Relaxed structures: OsAl

Films of OsAl with (110) faces were cut to different thicknesses. Each has the bulk's composition, and bare surfaces. The in-plane lattice was held at the bulk's, and all atoms relaxed.

OsAl (Pm-3m), relaxed in r2SCAN (our DFT code):
{"group": "Pm-3m", "cell": {"a": 2.997}, "sites": [["Al", "1b", 0.5, 0.5, 0.5], ["Os", "1a", 0, 0, 0]]}

OsAl (Pm-3m), relaxed in LDA (our DFT code):
{"group": "Pm-3m", "cell": {"a": 2.972}, "sites": [["Al", "1b", 0.5, 0.5, 0.5], ["Os", "1a", 0, 0, 0]]}

OsAl (Pm-3m), relaxed in optB88-vdW (CP2K):
{"group": "Pm-3m", "cell": {"a": 3.019}, "sites": [["Al", "1b", 0.5, 0.5, 0.5], ["Os", "1a", 0, 0, 0]]}

The (110) surface of OsAl (Pm-3m), 6.4 Å film, relaxed in r2SCAN (our DFT code):
6
Lattice="2.9968 0 0 0 4.2381 0 0 0 17.2358" pbc="T T F"
Al 1.498 0 6.466
Os 0 2.119 6.561
Os 0 0 8.618
Al 1.498 2.119 8.618
Os 0 2.119 10.675
Al 1.498 0 10.77

The (110) surface of OsAl (Pm-3m), 6.4 Å film, relaxed in PBEsol (VASP):
6
Lattice="2.9946 0 0 0 4.2349 0 0 0 17.2358" pbc="T T F"
Al 1.497 0 6.432
Os 0 2.117 6.585
Os 0 0 8.618
Al 1.497 2.117 8.618
Os 0 2.117 10.65
Al 1.497 0 10.803

The (110) surface of OsAl (Pm-3m), 6.4 Å film, relaxed in LDA (our DFT code):
6
Lattice="2.9725 0 0 0 4.2037 0 0 0 17.2358" pbc="T T F"
Al 1.486 0 6.44
Os 0 2.102 6.604
Os 0 0 8.618
Al 1.486 2.102 8.618
Os 0 2.102 10.632
Al 1.486 0 10.795

The (110) surface of OsAl (Pm-3m), 6.4 Å film, relaxed in optB88-vdW (CP2K):
6
Lattice="3.0192 0 0 0 4.2698 0 0 0 17.2358" pbc="T T F"
Al 1.51 0 6.401
Os 0 2.135 6.567
Os 0 0 8.618
Al 1.51 2.135 8.618
Os 0 2.135 10.669
Al 1.51 0 10.835

The (110) surface of OsAl (Pm-3m), 8.5 Å film, relaxed in r2SCAN (our DFT code):
8
Lattice="2.9968 0 0 0 4.2381 0 0 0 19.3537" pbc="T T F"
Al 1.498 0 6.475
Os 0 2.119 6.541
Os 0 0 8.646
Al 1.498 2.119 8.617
Al 1.498 0 10.736
Os 0 2.119 10.708
Os 0 0 12.813
Al 1.498 2.119 12.879

The (110) surface of OsAl (Pm-3m), 8.5 Å film, relaxed in PBEsol (VASP):
8
Lattice="2.9946 0 0 0 4.2349 0 0 0 19.3537" pbc="T T F"
Al 1.497 0 6.43
Os 0 2.117 6.572
Os 0 0 8.628
Al 1.497 2.117 8.643
Al 1.497 0 10.711
Os 0 2.117 10.726
Os 0 0 12.782
Al 1.497 2.117 12.924

The (110) surface of OsAl (Pm-3m), 8.5 Å film, relaxed in LDA (our DFT code):
8
Lattice="2.9725 0 0 0 4.2037 0 0 0 19.3537" pbc="T T F"
Al 1.486 0 6.43
Os 0 2.102 6.609
Os 0 0 8.62
Al 1.486 2.102 8.668
Al 1.486 0 10.686
Os 0 2.102 10.734
Os 0 0 12.745
Al 1.486 2.102 12.924

The (110) surface of OsAl (Pm-3m), 8.5 Å film, relaxed in optB88-vdW (CP2K):
8
Lattice="3.0192 0 0 0 4.2698 0 0 0 19.3537" pbc="T T F"
Al 1.51 0 6.369
Os 0 2.135 6.557
Os 0 0 8.607
Al 1.51 2.135 8.651
Al 1.51 0 10.703
Os 0 2.135 10.746
Os 0 0 12.796
Al 1.51 2.135 12.985

The (110) surface of OsAl (Pm-3m), 10.6 Å film, relaxed in r2SCAN (our DFT code):
10
Lattice="2.9968 0 0 0 4.2381 0 0 0 21.4716" pbc="T T F"
Al 1.498 0 6.46
Os 0 2.119 6.544
Os 0 0 8.627
Al 1.498 2.119 8.632
Al 1.498 0 10.736
Os 0 2.119 10.736
Os 0 0 12.845
Al 1.498 2.119 12.839
Os 0 2.119 14.927
Al 1.498 0 15.012

The (110) surface of OsAl (Pm-3m), 10.6 Å film, relaxed in PBEsol (VASP):
10
Lattice="2.9946 0 0 0 4.2349 0 0 0 21.4716" pbc="T T F"
Al 1.497 0 6.423
Os 0 2.117 6.57
Os 0 0 8.618
Al 1.497 2.117 8.644
Al 1.497 0 10.736
Os 0 2.117 10.736
Al 1.497 2.117 12.827
Os 0 0 12.853
Os 0 2.117 14.902
Al 1.497 0 15.049

The (110) surface of OsAl (Pm-3m), 10.6 Å film, relaxed in LDA (our DFT code):
10
Lattice="2.9725 0 0 0 4.2037 0 0 0 21.4716" pbc="T T F"
Al 1.486 0 6.44
Os 0 2.102 6.609
Os 0 0 8.629
Al 1.486 2.102 8.665
Al 1.486 0 10.736
Os 0 2.102 10.736
Os 0 0 12.843
Al 1.486 2.102 12.807
Os 0 2.102 14.863
Al 1.486 0 15.032

The (110) surface of OsAl (Pm-3m), 10.6 Å film, relaxed in optB88-vdW (CP2K):
10
Lattice="3.0192 0 0 0 4.2698 0 0 0 21.4716" pbc="T T F"
Al 1.51 0 6.366
Os 0 2.135 6.539
Os 0 0 8.602
Al 1.51 2.135 8.63
Al 1.51 0 10.736
Os 0 2.135 10.736
Al 1.51 2.135 12.842
Os 0 0 12.87
Os 0 2.135 14.933
Al 1.51 0 15.106

The (110) surface of OsAl (Pm-3m), 12.7 Å film, relaxed in r2SCAN (our DFT code):
12
Lattice="2.9968 0 0 0 4.2381 0 0 0 23.5896" pbc="T T F"
Al 1.498 0 6.473
Os 0 2.119 6.534
Os 0 0 8.636
Al 1.498 2.119 8.618
Al 1.498 0 10.745
Os 0 2.119 10.724
Al 1.498 2.119 12.845
Os 0 0 12.866
Al 1.498 0 14.972
Os 0 2.119 14.954
Os 0 0 17.056
Al 1.498 2.119 17.117

The (110) surface of OsAl (Pm-3m), 12.7 Å film, relaxed in PBEsol (VASP):
12
Lattice="2.9946 0 0 0 4.2349 0 0 0 23.5896" pbc="T T F"
Al 1.497 0 6.413
Os 0 2.117 6.574
Os 0 0 8.607
Al 1.497 2.117 8.655
Al 1.497 0 10.718
Os 0 2.117 10.746
Os 0 0 12.844
Al 1.497 2.117 12.871
Al 1.497 0 14.935
Os 0 2.117 14.982
Os 0 0 17.016
Al 1.497 2.117 17.177

The (110) surface of OsAl (Pm-3m), 12.7 Å film, relaxed in LDA (our DFT code):
12
Lattice="2.9725 0 0 0 4.2037 0 0 0 23.5896" pbc="T T F"
Al 1.486 0 6.429
Os 0 2.102 6.624
Os 0 0 8.617
Al 1.486 2.102 8.692
Al 1.486 0 10.714
Os 0 2.102 10.763
Os 0 0 12.827
Al 1.486 2.102 12.876
Al 1.486 0 14.898
Os 0 2.102 14.973
Os 0 0 16.965
Al 1.486 2.102 17.16

The (110) surface of OsAl (Pm-3m), 12.7 Å film, relaxed in optB88-vdW (CP2K):
12
Lattice="3.0192 0 0 0 4.2698 0 0 0 23.5896" pbc="T T F"
Al 1.51 0 6.345
Os 0 2.135 6.533
Os 0 0 8.579
Al 1.51 2.135 8.633
Al 1.51 0 10.705
Os 0 2.135 10.74
Os 0 0 12.85
Al 1.51 2.135 12.884
Al 1.51 0 14.957
Os 0 2.135 15.01
Os 0 0 17.057
Al 1.51 2.135 17.245
